Sr4Mn3ReSi4 (I-42m)

This crystal was derived from SrMnGe (P4/nmm) by replacing Ge by Si, then replacing 25% of the Mn by Re in an ordered pattern.

How was it computed?
Structure relaxed by r2SCAN in a DFT program. Relaxed separately: PBEsol.

Computing times, on virtual CPUs of a shared AMD EPYC server
Method | k-points | One run
r2SCAN | 6×6×6 | 2.8 min on 2 CPUs
PBEsol | 6×6×6 | 2.4 min on 1 CPU
r2SCAN+rVV10 | 6×6×6 | 1.7 min on 2 CPUs
PBEsol+DMFT (w2dynamics) | 6×6×6 | not given
One run is the wall time to compute the 12-atom cell from scratch, at fixed geometry with those k-points, plus any analysis of its bands, orbitals and charges, which differs between methods. DMFT's k-points and times are for primitive cells, which can have fewer atoms, and one run covers its bands and all the iterations of its loop.

r2SCAN tends to overstate a metal's moments. The formation energy's elemental references include antiferromagnetic fcc Mn. Bulk Sr4Mn3ReSi4 was computed with parallel spins. At its relaxed geometry under PBEsol, the lower of two antiparallel starts ends within 15 meV per magnetic atom, so the true order is left open. That test may not hold for r2SCAN, which finds much larger moments.

What does the calculation predict?
Formation energy (eV/atom): r2SCAN gives −0.384, PBEsol gives −0.290
Spin moment per atom (μB): r2SCAN gives 0.84, PBEsol gives 0.56
Volume per atom (Å³): r2SCAN gives 25.53, PBEsol gives 23.19
Bulk modulus (GPa): r2SCAN gives 27, PBEsol gives 29

It has no band gap in r2SCAN. The hybrid HSE06 in a DFT program has no result, as its electronic state failed the program's own checks. The hybrid HISS in a DFT program has no result, as its electronic state failed the program's own checks. Dynamical mean-field theory (PBEsol+DMFT in w2dynamics; U = 6 eV and J = 0.76 eV on Mn d) describes the paramagnet at 600 K. Such results depend on U and J. The paramagnet is a bad metal, in which d electrons of Mn scatter too strongly to form quasiparticles, so it has no mass enhancement. It has unscreened d moments of up to 3.3 μB.

What is known of its stability?
At 0 K, PBEsol finds no imaginary vibration at the zone centre.

Where are the atoms?
The crystal is tetragonal (I-42m). Its primitive cell in extended XYZ format, in Å:
12
Lattice="-4.1269 4.1269 0 -4.1269 -4.1269 0 4.1269 0 8.9944" pbc="T T T"
Re 0 0 0
Mn -4.127 0 0
Mn -2.063 -2.063 0
Mn -2.063 2.063 0
Si 2.131 0 7.631
Si -2.131 0 7.631
Si -4.127 -2.131 1.364
Si -4.127 2.131 1.364
Sr -6.16 0 2.756
Sr -2.094 0 2.756
Sr 0 2.033 6.239
Sr 0 -2.033 6.239